AuCu2Ge (P-6m2)

This crystal was modelled from AuCu2Sn (P-6m2; itself made from SnCu by substitution) by replacing Sn by Ge.

PBE: plane-wave DFT (VASP), gave the structure
PET-OMAD-S: machine-learned potential, relaxed for itself

Computing times, on virtual CPUs of a shared server
Method | k-points | One run
PBE (VASP) | 10×10×7 | 45 s on 1 CPU
PET-OMAD-S | n/a | under 1 s on 1 CPU
One run is the wall time to compute the 4-atom cell from scratch, at fixed geometry with those k-points, plus any analysis of its bands, orbitals and charges, which differs between methods.

A machine-learned potential finds that this structure, once disturbed, distorts and gains at least 102 meV per atom. The density of states is a broadened average over interpolated bands, and can be 20% or more from the value at the Fermi level itself. The Fermi velocity is from interpolated bands, which at times puts it 10 to 20% too low.

The crystal is hexagonal (P-6m2). Its primitive cell in POSCAR format:
AuCu2Ge
1.0
3.8526 0 0
-1.9263 3.3365 0
0 0 5.1756
Cu Ge Au
2 1 1
Direct
0.6667 0.3333 0.7621
0.6667 0.3333 0.2379
0 0 0
0.3333 0.6667 0.5

At 0 K, PET-OMAD-S finds it unstable against strain. In PBE it is unstable against its elements.

Formation energy (eV/atom): PBE gives 0.139, PET-OMAD-S gives 0.128
Volume per atom (Å³): PBE gives 16.63, PET-OMAD-S gives 15.61
Density of states at E_F (states/eV per atom): PBE gives 0.43
Mean Fermi velocity (10⁵ m/s): PBE gives 8.5

It has no band gap in PBE.